Relaxed structures: WHfO4

Films of WHfO4 with (100) faces were cut to different thicknesses. Each has the bulk's composition, and bare surfaces. Indices refer to the conventional cell of the ordered crystal (Pmn21). On the tetragonal axes of the simpler crystal in which Hf and W aren't told apart, (100) is of the type {001}. The in-plane lattice was held at the bulk's, and all atoms relaxed.

The (100) surface of WHfO4 (Pmn21), 4.6 Å film, relaxed in PBE:
18
Lattice="9.8204 0 0 0 4.91 0 0 0 16.0348" pbc="T T F"
O 4.815 0.971 6.49
Hf 6.186 2.454 6.525
O 2.601 3.72 6.548
O 7.513 3.968 6.574
O 9.576 1.14 6.739
W 1.215 2.481 6.818
Hf 3.825 0.02 8.017
W 8.559 0.047 8.017
O 2.216 1.3 8.017
O 7.121 1.556 8.017
O 5.192 3.308 8.017
O 0.1 3.582 8.017
W 1.215 2.481 9.216
O 9.576 1.14 9.296
O 4.815 0.971 9.545
Hf 6.186 2.454 9.509
O 2.601 3.72 9.487
O 7.513 3.968 9.461
